Relaxed structures: VOBr

Biaxial strain was applied to a sheet of VOBr in its plane. Positive strain is tensile. Only the atoms relaxed in the strained cells.

A sheet of VOBr, -0.75% biaxial strain in its plane, spin-polarized, relaxed in r2SCAN (VASP):
6
Lattice="3.7418 0 0 0 3.4007 0 0 0 18.0612" pbc="T T F"
Br 0.935 2.551 6.258
V 0.935 0.85 8.116
O 2.806 0.85 8.708
O 0.935 2.551 9.354
V 2.806 2.551 9.946
Br 2.806 0.85 11.804

A sheet of VOBr, -0.75% biaxial strain in its plane, spin-polarized, relaxed in PBEsol (Quantum ESPRESSO):
6
Lattice="3.8099 0 0 0 3.3381 0 0 0 18.0612" pbc="T T F"
Br 0.952 2.504 6.386
V 0.952 0.835 8.228
O 2.857 0.835 8.607
O 0.952 2.504 9.454
V 2.857 2.504 9.834
Br 2.857 0.835 11.675

A sheet of VOBr, -0.75% biaxial strain in its plane, spin-polarized, relaxed in LDA (SIESTA):
6
Lattice="3.7761 0 0 0 3.3061 0 0 0 18.0612" pbc="T T F"
Br 0.944 2.48 6.4
V 0.944 0.827 8.229
O 2.832 0.827 8.622
O 0.944 2.48 9.439
V 2.832 2.48 9.832
Br 2.832 0.827 11.662

A sheet of VOBr, +0.75% biaxial strain in its plane, spin-polarized, relaxed in r2SCAN (VASP):
6
Lattice="3.7983 0 0 0 3.4521 0 0 0 18.0612" pbc="T T F"
Br 0.95 2.589 6.299
V 0.95 0.863 8.144
O 2.849 0.863 8.696
O 0.95 2.589 9.365
V 2.849 2.589 9.917
Br 2.849 0.863 11.762

A sheet of VOBr, +0.75% biaxial strain in its plane, spin-polarized, relaxed in PBEsol (Quantum ESPRESSO):
6
Lattice="3.8674 0 0 0 3.3885 0 0 0 18.0612" pbc="T T F"
Br 0.967 2.541 6.433
V 0.967 0.847 8.263
O 2.901 0.847 8.601
O 0.967 2.541 9.46
V 2.901 2.541 9.798
Br 2.901 0.847 11.629

A sheet of VOBr, +0.75% biaxial strain in its plane, spin-polarized, relaxed in LDA (SIESTA):
6
Lattice="3.8332 0 0 0 3.3561 0 0 0 18.0612" pbc="T T F"
Br 0.958 2.517 6.45
V 0.958 0.839 8.269
O 2.875 0.839 8.612
O 0.958 2.517 9.449
V 2.875 2.517 9.792
Br 2.875 0.839 11.611

A sheet of VOBr, +1.5% biaxial strain in its plane, spin-polarized, relaxed in r2SCAN (VASP):
6
Lattice="3.8266 0 0 0 3.4778 0 0 0 18.0612" pbc="T T F"
Br 0.957 2.608 6.318
V 0.957 0.869 8.157
O 2.87 0.869 8.692
O 0.957 2.608 9.37
V 2.87 2.608 9.904
Br 2.87 0.869 11.743

A sheet of VOBr, +1.5% biaxial strain in its plane, spin-polarized, relaxed in PBEsol (Quantum ESPRESSO):
6
Lattice="3.8962 0 0 0 3.4137 0 0 0 18.0612" pbc="T T F"
Br 0.974 2.56 6.452
V 0.974 0.853 8.278
O 2.922 0.853 8.602
O 0.974 2.56 9.459
V 2.922 2.56 9.783
Br 2.922 0.853 11.61

A sheet of VOBr, +1.5% biaxial strain in its plane, spin-polarized, relaxed in LDA (SIESTA):
6
Lattice="3.8617 0 0 0 3.3811 0 0 0 18.0612" pbc="T T F"
Br 0.965 2.536 6.472
V 0.965 0.845 8.287
O 2.896 0.845 8.611
O 0.965 2.536 9.451
V 2.896 2.536 9.775
Br 2.896 0.845 11.589
